Li2TlSbBr6 (R-3)

The starting structure is a calculated one from the Alexandria database (agm004955645).

How was it computed?
The geometry is from HSE06 (our DFT code, 420 eV cutoff) under symmetry constraints. Values from r2SCAN (our DFT code), r2SCAN+rVV10+SOC (our DFT code) and the machine-learned potential PET-OMat-S follow a separate relaxation.

Computing times, on virtual CPUs of a shared AMD EPYC server
Method | k-points | One run
HSE06 (our DFT code) | 5×5×5 | 89 s on 6 CPUs
r2SCAN (our DFT code) | 5×5×5 | 57 s on 1 CPU
r2SCAN+rVV10+SOC (our DFT code) | 5×5×5 | 55 s on 8 CPUs
DD-r2SCANH (our DFT code) | 3×3×3 | 45 s on 2 CPUs
PET-OMat-S | n/a | under 1 s on 1 CPU
One run is the wall time to compute the 10-atom cell from scratch, at fixed geometry with those k-points, plus any analysis of its bands, orbitals and charges, which differs between methods. One run of DD-r2SCANH (our DFT code) leaves out the run for its permittivity.

The formation energy's elemental references include the Br2 molecule.

Where are the atoms?
The crystal is trigonal, R-3 (No. 148, hexagonal axes), with a = 6.956 Å, c = 24.069 Å. Its sites are Li 6c (0, 0, 0.1702); Br 18f (0.3332, 0.0036, 0.1025); Sb 3b (0, 0, 1/2); Tl 3a (0, 0, 0). Li has 6 Br at 2.73 to 2.82 Å; Tl has 6 Br at 3.38 Å; Sb has 6 Br at 2.81 Å.

What is known of its stability?
At 0 K, HSE06 finds no imaginary vibration at the zone centre.

What does the calculation predict?
Property | Method and value
Band gap (eV) | HSE06 gives 3.13, r2SCAN gives 2.69
Formation energy (eV/atom) | HSE06 gives −1.169, r2SCAN gives −1.266, r2SCAN+rVV10+SOC gives −1.293, PET-OMat-S gives −1.186
Volume per atom (Å³) | HSE06 gives 33.62, r2SCAN gives 33.06, r2SCAN+rVV10+SOC gives 31.72, PET-OMat-S gives 34.08
Bulk modulus (GPa) | PET-OMat-S gives 13
Harmonic-mean hole mass (m_e) | r2SCAN gives 0.66
Shear modulus (GPa) | PET-OMat-S gives 6
Debye temperature from elasticity (K) | PET-OMat-S gives 129

The hybrid DD-r2SCANH in our DFT code disagrees on the band gap, giving 4.04 eV. LDA in the program VASP disagrees on the harmonic-mean hole mass, giving 0.47 m_e.